Zn8Te7S (P3m1)

Zn8Te7S was modelled from ZnS (P63mc) by replacing 87.5% of the S by Te in an ordered pattern.

How was it computed?
The geometry is from r2SCAN (our DFT code, 500 eV cutoff) under symmetry constraints. Single-point runs followed with G0W0@PBE (VASP).

Computing times, on virtual CPUs of a shared AMD EPYC server
Method | k-points | One run
r2SCAN (our DFT code) | 4×4×4 | 1.8 min on 1 CPU
r2SCANh (VASP) | 2×2×2 | not given
HSE06 (our DFT code) | 2×2×2 | 65 s on 2 CPUs
G0W0@PBE (VASP) | 2×2×2 | not given
One run is the wall time to compute the 16-atom cell from scratch, at fixed geometry with those k-points, plus any analysis of its bands, orbitals and charges, which differs between methods.

The G0W0@PBE gap is rough, as its basis and k-mesh aren't fully converged. Spin-orbit coupling is left out of the properties listed below, though the crystal holds Te. The formation energy's elemental references include the S8 molecule. For the thermal conductivity, force constants were fitted to randomly displaced supercells, with k-meshes of their own, for the phonons' Boltzmann equation with three-phonon, four-phonon and isotope scattering. The crystal is perfect, ordered and at its 0 K volume, and conduction and scattering by electrons are left out. With r2SCAN or PBEsol, half of about 90 measured crystals came within a fifth and nine in ten within a factor of 2, not counting the softest and most anharmonic, for which no value is given. A random alloy can conduct several times less than an ordered one, and tens of times less if its masses differ widely. A learned potential lacks long-range dipole forces, and is typically 10 to 25% from DFT.

What does the calculation predict?
Band gap (eV): r2SCAN gives 1.45, G0W0@PBE gives 1.89
Formation energy (eV/atom): r2SCAN gives −0.591
Volume per atom (Å³): r2SCAN gives 27.34
Mean lattice thermal conductivity at 300 K (W/(m K)): r2SCAN gives 9.0

In r2SCAN the gap is direct in this ordered cell; the valence edge is mainly Te p; the conduction edge is mainly Zn s. PBEsol in our DFT code disagrees on the formation energy, giving −0.429 eV/atom.

What is known of its stability?
At 0 K, r2SCAN finds no imaginary vibration at the zone centre. Its r2SCAN energy of mixing from ZnS and ZnTe in the P63mc structure is +23 meV/atom.

Where are the atoms?
The crystal is trigonal (P3m1). Its primitive cell in extended XYZ format, in Å:
16
Lattice="0 0 6.987 8.5025 0 0 4.2513 7.3634 0" pbc="T T T"
Te 8.503 2.52 2.62
Te 10.571 6.103 2.62
Te 4.251 2.454 2.582
Te 6.434 6.103 2.62
Te 2.105 1.215 6.103
Te 4.251 4.933 6.103
Te 6.398 1.215 6.103
S 8.503 4.909 6.144
Zn 8.503 2.638 6.948
Zn 10.469 6.044 6.948
Zn 4.251 2.454 6.937
Zn 6.536 6.044 6.948
Zn 2.12 1.224 3.468
Zn 4.251 4.916 3.468
Zn 6.383 1.224 3.468
Zn 8.503 4.909 3.767